In8Ga3 (C2/m)

This crystal was built from In8Sn3 (C2/m) by replacing Sn by Ga.

Structure relaxed by r2SCAN in the program VASP. Relaxed separately: PBEsol (Quantum ESPRESSO) and the machine-learned potential PET-OMAD-S.

Computing times, on virtual CPUs of a shared AMD EPYC server
Method | k-points | One run
r2SCAN (VASP) | 7×7×3 | not given
PBEsol (Quantum ESPRESSO) | 7×7×3 | 7 min on 16 CPUs
PET-OMAD-S | n/a | under 1 s on 1 CPU
One run is the wall time to compute the 11-atom cell from scratch, at fixed geometry with those k-points, plus any analysis of its bands, orbitals and charges, which differs between methods.

In a related crystal, the density of states within 0.4 eV of E_F still moved on a denser k-mesh. The density of states is a broadened average over interpolated bands, and can be 20% or more from the value at the Fermi level itself. A review of the runs doubts the density of states and formation energy from r2SCAN (VASP) and PBEsol (Quantum ESPRESSO), as the k-mesh, or the interpolation on it, may be too coarse.

data_In8Ga3
_symmetry_space_group_name_H-M 'C2/m'
_symmetry_Int_Tables_number 12
_cell_length_a 10.668
_cell_length_b 4.355
_cell_length_c 11.675
_cell_angle_alpha 90
_cell_angle_beta 102.68
_cell_angle_gamma 90
loop_
_atom_site_label
_atom_site_fract_x
_atom_site_fract_y
_atom_site_fract_z
In1 0.1805 0 0.2778
In2 0.7226 0 0.0908
In3 0.3682 0 0.5373
In4 0.4524 0 0.1814
Ga1 0 0 0
Ga2 0.0892 0 0.6414

Property | r2SCAN | PBEsol | PET-OMAD-S
Formation energy (eV/atom) | 0.062 | 0.025 | 0.038
Volume per atom (Å³) | 24.06 | 23.17 | 23.59
Bulk modulus (GPa) | n/a | n/a | 44
Density of states within 0.4 eV of E_F (states/eV per atom) | 0.39 | 0.40 | n/a

It has no band gap in r2SCAN, and the states at the Fermi level are mainly In p and In s.

At 0 K, PET-OMAD-S finds no imaginary vibration in a supercell of 44 atoms. In r2SCAN it is unstable against its elements.